Relaxed structures: NiAs2

The crystal structure of NiAs2 was changed from C2/c to pyrite or Pnnm. The composition was held, and the atoms and the lattice relaxed within each structure's symmetry.

NiAs2 (Pa-3), relaxed in LDA (GPAW):
{"group": "Pa-3", "cell": {"a": 5.663}, "sites": [["As", "8c", 0.124, 0.624, 0.876], ["Ni", "4a", 0, 0, 0]]}
